Relaxed structures: GeSi3C3Sn

In GeSi3C3Sn, every Ge atom was replaced by Nb, Pt or Pb. Each began in the structure of GeSi3C3Sn, and the atoms and the lattice relaxed within its symmetry.

GeSi3C3Sn (Pm), relaxed in HSE06:
{"group": "Pm", "cell": {"a": 5.644, "b": 3.35, "c": 5.87, "beta": 90.04}, "sites": [["C", "1a", 0.86, 0, 0.3483], ["C", "1b", 0.4194, 0.5, 0.1675], ["C", "1b", 0.8565, 0.5, 0.8187], ["Ge", "1a", 0.3536, 0, 0.6635], ["Si", "1a", 0.5255, 0, 0.3066], ["Si", "1a", 0.9421, 0, 0.6636], ["Si", "1b", 0.5238, 0.5, 0.8644], ["Sn", "1b", 0.0191, 0.5, 0.1673]]}

NbSi3C3Sn (Pm), relaxed in PBEsol:
{"group": "Pm", "cell": {"a": 5.39, "b": 3.075, "c": 6.749, "beta": 102.93}, "sites": [["C", "1a", 0.6977, 0, 0.8892], ["C", "1b", 0.1879, 0.5, 0.7845], ["C", "1b", 0.674, 0.5, 0.4584], ["Nb", "1a", 0.3493, 0, 0.3112], ["Si", "1a", 0.3614, 0, 0.9028], ["Si", "1a", 0.7124, 0, 0.6255], ["Si", "1b", 0.0602, 0.5, 0.5006], ["Sn", "1b", 0.9572, 0.5, 0.0278]]}

NbSi3C3Sn (Pm), relaxed in HSE06:
{"group": "Pm", "cell": {"a": 5.411, "b": 3.074, "c": 6.791, "beta": 103.17}, "sites": [["C", "1a", 0.6991, 0, 0.8877], ["C", "1b", 0.191, 0.5, 0.7856], ["C", "1b", 0.679, 0.5, 0.4639], ["Nb", "1a", 0.3457, 0, 0.3111], ["Si", "1a", 0.3643, 0, 0.902], ["Si", "1a", 0.7026, 0, 0.6249], ["Si", "1b", 0.0602, 0.5, 0.5033], ["Sn", "1b", 0.958, 0.5, 0.0215]]}

PtSi3C3Sn (Pm), relaxed in PBEsol:
{"group": "Pm", "cell": {"a": 5.745, "b": 3.209, "c": 5.9, "beta": 94.4}, "sites": [["C", "1a", 0.841, 0, 0.6575], ["C", "1b", 0.4142, 0.5, 0.8234], ["C", "1b", 0.8714, 0.5, 0.1868], ["Pt", "1a", 0.3472, 0, 0.3161], ["Si", "1a", 0.5132, 0, 0.6836], ["Si", "1a", 0.9436, 0, 0.3608], ["Si", "1b", 0.548, 0.5, 0.1256], ["Sn", "1b", 0.0213, 0.5, 0.8461]]}

PtSi3C3Sn (Pm), relaxed in HSE06:
{"group": "Pm", "cell": {"a": 5.716, "b": 3.209, "c": 5.921, "beta": 94.94}, "sites": [["C", "1a", 0.8382, 0, 0.6577], ["C", "1b", 0.4119, 0.5, 0.824], ["C", "1b", 0.8768, 0.5, 0.1888], ["Pt", "1a", 0.3499, 0, 0.3128], ["Si", "1a", 0.5069, 0, 0.6821], ["Si", "1a", 0.9469, 0, 0.365], ["Si", "1b", 0.5517, 0.5, 0.124], ["Sn", "1b", 0.0178, 0.5, 0.8456]]}

PbSi3C3Sn (Pm), relaxed in PBEsol (doubtful: two programs disagree under PBEsol):
{"group": "Pm", "cell": {"a": 6.139, "b": 3.211, "c": 6.384, "beta": 91.91}, "sites": [["C", "1a", 0.3665, 0, 0.8405], ["C", "1b", 0.1599, 0.5, 0.4725], ["C", "1b", 0.819, 0.5, 0.8434], ["Pb", "1a", 0.631, 0, 0.3173], ["Si", "1a", 0.2913, 0, 0.5547], ["Si", "1a", 0.6651, 0, 0.9063], ["Si", "1b", 0.8839, 0.5, 0.5592], ["Sn", "1b", 0.1832, 0.5, 0.0062]]}

PbSi3C3Sn (Pm), relaxed in HSE06:
{"group": "Pm", "cell": {"a": 6.146, "b": 3.231, "c": 6.298, "beta": 90.56}, "sites": [["C", "1a", 0.3623, 0, 0.8448], ["C", "1b", 0.165, 0.5, 0.4711], ["C", "1b", 0.8149, 0.5, 0.841], ["Pb", "1a", 0.6407, 0, 0.3221], ["Si", "1a", 0.2954, 0, 0.5536], ["Si", "1a", 0.6611, 0, 0.9086], ["Si", "1b", 0.8855, 0.5, 0.5533], ["Sn", "1b", 0.1751, 0.5, 0.0056]]}

PbSi3C3Sn (Pm), held on the lattice of GeSi3C3Sn, relaxed in r2SCAN:
{"group": "Pm", "cell": {"a": 5.662, "b": 3.351, "c": 5.884, "beta": 90.03}, "sites": [["C", "1a", 0.8622, 0, 0.3427], ["C", "1b", 0.4239, 0.5, 0.1762], ["C", "1b", 0.8581, 0.5, 0.8231], ["Pb", "1a", 0.3372, 0, 0.6539], ["Si", "1a", 0.5394, 0, 0.2843], ["Si", "1a", 0.9063, 0, 0.6624], ["Si", "1b", 0.5428, 0.5, 0.8909], ["Sn", "1b", 0.03, 0.5, 0.1666]]}

PbSi3C3Sn (Pm), held on the lattice of GeSi3C3Sn, relaxed in PBEsol:
{"group": "Pm", "cell": {"a": 5.667, "b": 3.32, "c": 5.891, "beta": 90.05}, "sites": [["C", "1a", 0.8637, 0, 0.3417], ["C", "1b", 0.4231, 0.5, 0.1781], ["C", "1b", 0.8595, 0.5, 0.824], ["Pb", "1a", 0.3342, 0, 0.6524], ["Si", "1a", 0.5419, 0, 0.2839], ["Si", "1a", 0.9004, 0, 0.661], ["Si", "1b", 0.5447, 0.5, 0.8939], ["Sn", "1b", 0.0325, 0.5, 0.165]]}

PbSi3C3Sn (Pm), held on the lattice of GeSi3C3Sn, relaxed in HSE06:
{"group": "Pm", "cell": {"a": 5.644, "b": 3.351, "c": 5.871, "beta": 90.05}, "sites": [["C", "1a", 0.8632, 0, 0.3416], ["C", "1b", 0.4231, 0.5, 0.1754], ["C", "1b", 0.8594, 0.5, 0.8242], ["Pb", "1a", 0.3377, 0, 0.6546], ["Si", "1a", 0.5384, 0, 0.2852], ["Si", "1a", 0.9064, 0, 0.6633], ["Si", "1b", 0.5419, 0.5, 0.8888], ["Sn", "1b", 0.0299, 0.5, 0.167]]}
